Relaxed structures: Cd2Zn4SeTe5

In Cd2Zn4SeTe5, one Zn atom in 8 (site 1 of 4) was replaced by B or Sb. All runs used one cell of 24 atoms, in which the atoms and the lattice relaxed.

Cd2Zn4SeTe5 (P1), relaxed in r2SCAN+D4+SOC (our DFT code):
24
Lattice="0.0003 8.692 0.0004 -2.5488 -4.3458 7.1422 8.7887 2.1736 7.0959" pbc="T T T"
Cd 1.223 2.172 1.766
Cd 1.223 6.519 1.766
Te 5.176 4.346 4.345
Te 5.176 8.692 4.345
Te 1.072 2.174 4.534
Te 1.072 6.52 4.534
Zn -0.208 0 5.298
Zn -0.208 4.346 5.298
Cd 3.762 2.173 5.375
Cd 3.762 6.519 5.375
Te 0.084 0 7.919
Te 0.084 4.346 7.919
Te 7.386 4.347 7.931
Te 7.386 8.693 7.931
Te 3.804 2.174 8.158
Te 3.804 6.52 8.159
Zn 2.524 0.001 8.873
Zn 2.524 4.347 8.873
Zn 6.29 2.174 9.046
Zn 6.29 6.52 9.046
Se 6.245 2.174 11.578
Se 6.245 6.52 11.578
Zn 5.115 0.001 12.371
Zn 5.115 4.347 12.371

Cd2Zn4SeTe5 (P1), relaxed in HSE06 (VASP):
24
Lattice="-0.0013 8.768 -0.0046 -2.5653 -4.3874 7.1966 8.8585 2.187 7.1501" pbc="T T T"
Cd 1.238 2.191 1.781
Cd 1.237 6.575 1.779
Te 5.21 4.381 4.381
Te 5.209 8.765 4.379
Te 1.092 2.189 4.565
Te 1.091 6.573 4.562
Zn -0.202 -0.002 5.335
Zn -0.203 4.381 5.333
Cd 3.798 2.19 5.413
Cd 3.798 6.574 5.411
Te 0.077 -0.005 7.98
Te 0.077 4.379 7.978
Te 7.455 4.378 7.996
Te 7.454 8.762 7.994
Te 3.83 2.187 8.211
Te 3.829 6.571 8.209
Zn 2.542 -0.005 8.941
Zn 2.541 4.379 8.939
Zn 6.337 2.186 9.107
Zn 6.336 6.57 9.105
Se 6.297 2.185 11.661
Se 6.296 6.569 11.659
Zn 5.153 -0.006 12.468
Zn 5.152 4.378 12.465

B substituting for Zn (site 1 of 4) in Cd2Zn4SeTe5 (P1), 1 in 8, relaxed in r2SCAN (our DFT code):
24
Lattice="0.0312 8.7363 -0.0113 -2.5837 -4.3867 7.117 8.6608 2.2066 6.9891" pbc="T T T"
Cd 1.219 2.207 1.784
Cd 1.239 6.582 1.771
Te 5.029 4.404 4.209
Te 5.193 8.738 4.293
Te 0.911 1.981 4.576
Te 0.888 6.735 4.569
Zn -0.159 4.345 5.221
B -0.251 -0.009 5.259
Cd 3.689 2.185 5.293
Cd 3.658 6.612 5.264
Te -0.071 -0.006 7.627
Te 7.253 4.378 7.826
Te 7.28 8.728 7.843
Te 0.048 4.364 7.869
Te 3.7 6.552 8.048
Te 3.754 2.177 8.096
Zn 2.386 0.012 8.689
Zn 2.48 4.356 8.806
Zn 6.173 6.552 8.945
Zn 6.263 2.189 8.986
Se 6.133 6.555 11.458
Se 6.384 2.181 11.576
Zn 4.983 -0.02 12.25
Zn 5.116 4.383 12.294

B substituting for Zn (site 1 of 4) in Cd2Zn4SeTe5 (P1), 1 in 8, relaxed in PBEsol (our DFT code):
24
Lattice="0.026 8.6271 0.0045 -2.5741 -4.3176 7.0706 8.5862 2.1867 6.9373" pbc="T T T"
Cd 1.18 2.166 1.767
Cd 1.216 6.483 1.774
Te 4.968 4.352 4.181
Te 5.159 8.63 4.27
Te 0.906 1.945 4.55
Te 0.882 6.681 4.548
B -0.262 0.006 5.24
Zn -0.199 4.305 5.224
Cd 3.626 6.539 5.246
Cd 3.667 2.144 5.271
Te -0.095 0.002 7.575
Te 0.031 4.318 7.836
Te 7.17 4.339 7.76
Te 7.208 8.636 7.79
Te 3.721 2.16 8.047
Te 3.662 6.491 8.005
Zn 2.338 0.028 8.633
Zn 2.452 4.315 8.753
Zn 6.215 2.178 8.936
Zn 6.123 6.487 8.894
Se 6.06 6.495 11.384
Se 6.337 2.18 11.498
Zn 4.928 0.018 12.154
Zn 5.077 4.341 12.22

B substituting for Zn (site 1 of 4) in Cd2Zn4SeTe5 (P1), 1 in 8, relaxed in r2SCAN+D4+SOC (our DFT code):
24
Lattice="0.0324 8.7015 -0.0122 -2.5735 -4.3704 7.0887 8.62 2.1984 6.9589" pbc="T T T"
Cd 1.212 2.2 1.78
Cd 1.235 6.556 1.765
Te 5.006 4.389 4.189
Te 5.172 8.704 4.272
Te 0.906 1.971 4.559
Te 0.881 6.705 4.551
B -0.253 -0.012 5.239
Zn -0.158 4.325 5.199
Cd 3.638 6.589 5.24
Cd 3.674 2.178 5.27
Te -0.075 -0.007 7.598
Te 0.045 4.347 7.836
Te 7.216 4.36 7.788
Te 7.244 8.693 7.807
Te 3.685 6.526 8.013
Te 3.738 2.167 8.062
Zn 2.372 0.011 8.649
Zn 2.468 4.338 8.765
Zn 6.15 6.526 8.91
Zn 6.236 2.18 8.954
Se 6.102 6.529 11.411
Se 6.347 2.17 11.528
Zn 4.961 -0.016 12.195
Zn 5.097 4.362 12.241

B substituting for Zn (site 1 of 4) in Cd2Zn4SeTe5 (P1), 1 in 8, relaxed in HSE06 (VASP):
24
Lattice="0.0168 8.7368 -0.0045 -2.6028 -4.3771 7.1543 8.6898 2.1979 7.0108" pbc="T T T"
Cd 1.212 2.201 1.791
Cd 1.237 6.557 1.788
Te 5.024 4.394 4.23
Te 5.197 8.726 4.31
Te 0.908 1.959 4.601
Te 0.879 6.774 4.59
B -0.261 0.007 5.297
Cd 3.704 2.159 5.323
Zn -0.203 4.36 5.273
Cd 3.656 6.605 5.29
Te -0.094 -0.002 7.648
Te 0.02 4.367 7.921
Te 7.273 4.38 7.857
Te 7.303 8.732 7.875
Te 3.759 2.177 8.129
Te 3.691 6.561 8.077
Zn 2.37 0.017 8.736
Zn 2.472 4.359 8.846
Zn 6.284 2.19 9.024
Zn 6.178 6.556 8.972
Se 6.132 6.554 11.497
Se 6.425 2.194 11.627
Zn 4.979 -0.023 12.303
Zn 5.116 4.382 12.349

Sb substituting for Zn (site 1 of 4) in Cd2Zn4SeTe5 (P1), 1 in 8, relaxed in PBEsol (our DFT code):
24
Lattice="-0.0432 8.691 -0.0112 -2.4263 -4.3421 7.1446 8.9191 2.1191 7.2649" pbc="T T T"
Cd 1.213 6.607 1.62
Cd 1.179 2.11 2.046
Te 1.388 6.231 4.422
Te 5.167 8.776 4.394
Te 5.345 4.275 4.548
Te 0.947 1.926 4.782
Zn -0.136 4.255 5.272
Cd 3.657 2.198 5.369
Cd 4.033 6.518 5.484
Sb -0.509 -0.764 5.673
Te 0.2 4.463 7.913
Te 7.615 4.411 8.044
Te 7.512 8.73 7.971
Te 3.909 2.208 8.148
Te 3.958 6.529 8.254
Te 0.324 -0.047 8.388
Zn 2.634 4.351 8.931
Zn 6.399 2.25 8.977
Zn 2.855 0.037 9.106
Zn 6.453 6.549 9.133
Se 6.141 2.28 11.443
Se 6.466 6.557 11.658
Zn 5.251 4.448 12.384
Zn 5.463 0.046 12.495

Sb substituting for Zn (site 1 of 4) in Cd2Zn4SeTe5 (P1), 1 in 8, relaxed in HSE06 (VASP):
24
Lattice="-0.0435 8.8037 -0.0489 -2.4541 -4.4293 7.2542 9.029 2.1153 7.3508" pbc="T T T"
Cd 1.216 6.671 1.695
Cd 1.221 2.13 1.982
Te 5.229 8.867 4.419
Te 1.347 6.358 4.537
Te 5.407 4.329 4.581
Te 1.008 1.963 4.743
Zn -0.126 4.268 5.323
Cd 3.722 2.221 5.418
Cd 4.078 6.591 5.527
Sb -0.53 -0.705 5.785
Te 0.201 4.425 8.005
Te 7.62 8.788 8.047
Te 7.704 4.412 8.135
Te 3.952 2.19 8.228
Te 4.005 6.568 8.327
Te 0.337 -0.076 8.492
Zn 2.672 4.361 9.033
Zn 6.466 2.229 9.079
Zn 2.9 -0.004 9.221
Zn 6.529 6.576 9.222
Se 6.208 2.247 11.562
Se 6.554 6.575 11.782
Zn 5.317 4.432 12.514
Zn 5.53 -0.004 12.665

Sb substituting for Zn (site 1 of 4) in Cd2Zn4SeTe5 (P1), 1 in 8, relaxed in rev-vdW-DF2 (CP2K):
24
Lattice="-0.047 8.8766 -0.025 -2.4728 -4.4452 7.2906 9.0958 2.1499 7.4035" pbc="T T T"
Cd 1.23 6.703 1.658
Cd 1.215 2.135 2.065
Te 1.42 6.366 4.519
Te 5.268 8.958 4.476
Te 5.44 4.356 4.629
Te 0.961 2.006 4.849
Zn -0.148 4.372 5.385
Cd 3.719 2.232 5.462
Cd 4.128 6.65 5.588
Sb -0.502 -0.734 5.751
Te 0.196 4.503 8.085
Te 7.658 8.883 8.122
Te 7.77 4.468 8.192
Te 3.987 2.234 8.294
Te 4.03 6.642 8.41
Te 0.339 -0.085 8.538
Zn 6.523 2.272 9.147
Zn 2.692 4.416 9.11
Zn 2.924 0.026 9.284
Zn 6.574 6.636 9.289
Se 6.236 2.325 11.658
Se 6.593 6.696 11.874
Zn 5.363 4.559 12.625
Zn 5.558 0.043 12.737
